Relaxed structures: Hf2ZrTiN4

In Hf2ZrTiN4, every Hf atom was replaced by V or Ta. Each began in the structure of Hf2ZrTiN4, and the atoms and the lattice relaxed within its symmetry.

Hf2ZrTiN4 (Cmmm), relaxed in r2SCAN (VASP):
{"group": "Cmmm", "cell": {"a": 6.316, "b": 8.943, "c": 3.166}, "sites": [["Hf", "4e", 0.25, 0.25, 0], ["N", "4g", 0.2392, 0, 0], ["N", "4j", 0, 0.2446, 0.5], ["Ti", "2d", 0, 0, 0.5], ["Zr", "2c", 0, 0.5, 0.5]]}

V2ZrTiN4 (Cmmm), not the ground state, relaxed in PBEsol (VASP) (doubtful):
{"group": "Cmmm", "cell": {"a": 6.003, "b": 8.503, "c": 3.001}, "sites": [["N", "4g", 0.2361, 0, 0], ["N", "4j", 0, 0.243, 0.5], ["Ti", "2d", 0, 0, 0.5], ["V", "4e", 0.25, 0.25, 0], ["Zr", "2c", 0, 0.5, 0.5]]}

Ta2ZrTiN4 (Cmmm), relaxed in PBEsol (VASP):
{"group": "Cmmm", "cell": {"a": 6.194, "b": 8.751, "c": 3.094}, "sites": [["N", "4g", 0.236, 0, 0], ["N", "4j", 0, 0.2425, 0.5], ["Ta", "4e", 0.25, 0.25, 0], ["Ti", "2d", 0, 0, 0.5], ["Zr", "2c", 0, 0.5, 0.5]]}

Ta2ZrTiN4 (Cmmm), held on the lattice of Hf2ZrTiN4, relaxed in r2SCAN (VASP):
{"group": "Cmmm", "cell": {"a": 6.316, "b": 8.943, "c": 3.166}, "sites": [["N", "4g", 0.2372, 0, 0], ["N", "4j", 0, 0.2428, 0.5], ["Ta", "4e", 0.25, 0.25, 0], ["Ti", "2d", 0, 0, 0.5], ["Zr", "2c", 0, 0.5, 0.5]]}

Ta2ZrTiN4 (Cmmm), held on the lattice of Hf2ZrTiN4, relaxed in PBEsol (VASP):
{"group": "Cmmm", "cell": {"a": 6.277, "b": 8.89, "c": 3.147}, "sites": [["N", "4g", 0.237, 0, 0], ["N", "4j", 0, 0.2429, 0.5], ["Ta", "4e", 0.25, 0.25, 0], ["Ti", "2d", 0, 0, 0.5], ["Zr", "2c", 0, 0.5, 0.5]]}
